Crystal record: La3Pd2Ni2Zn4 (Immm)

The starting structure is that of La3Pd4Zn4 (Immm), with the Pd on one of its sites replaced by Ni.

Method
VASP relaxed the atoms and the lattice in PBE, with PBE PAW potentials (Ni_pv, Zn, Pd, La), a 520 eV cutoff, Gaussian smearing of 0.1 eV and 6×6×6 k-points along the computed cell's own vectors. The spins are collinear and spin–orbit coupling is left out, so no moment has an orbital part. An atom's moment is the part within a sphere round it, so the atoms' moments needn't add up to the cell's.

Computing times, on virtual CPUs of a shared Intel Xeon server
Method | k-points | Work | Runs | Total CPU time
PBE (VASP) | 6×6×6 | 1 cell of 11 atoms, relaxed | 6 | 16 h
A total includes any relaxation, mostly from another method's geometry, and further runs for band edges, spin states, other properties or references, whose cells and meshes can differ.

The PBE formation energy is against the pure elements, each relaxed by the same method, and has no fitted corrections. In a test on known compounds, such values lay typically 0.05 eV per atom from measured enthalpies, and over 0.18 in one case of ten. It doesn't show whether the crystal is stable against other compounds.

Structure
The crystal is orthorhombic, Immm (No. 71), with a = 4.271 Å, b = 7.288 Å, c = 14.122 Å. These and the sites are of the conventional cell, and the computed one has 11 atoms.

Element | Site | Position | Spin moment in PBE (μB)
Ni | 4h | 1/2, 0.1711, 0 | 0.00
Zn | 8l | 0, 0.1890, 0.3358 | 0.00
Pd | 4j | 0, 1/2, 0.2160 | 0.00
La | 2d | 0, 1/2, 0 | 0.00
La | 4i | 0, 0, 0.1288 | 0.00

Results
Property | Method and value
Net spin moment of the 11-atom cell | PBE gives 0.00 μB
Formation energy | PBE gives −0.519 eV/atom
Volume | PBE gives 19.98 Å³ per atom

In PBE the state given has no atom with a moment of 0.1 μB or more, and no gap or one of under 0.1 eV. Its spins started with sizes of 1.5 μB on Ni. The crystal was first relaxed from a start with parallel spins, and two other patterns of signs were then tried at that geometry. Both ended with much the same moments as the first. An order that wasn't tried may lie lower. The relaxation kept the symmetry of the atoms and their starting spins. Any distortions of under 0.02 Å were then averaged out.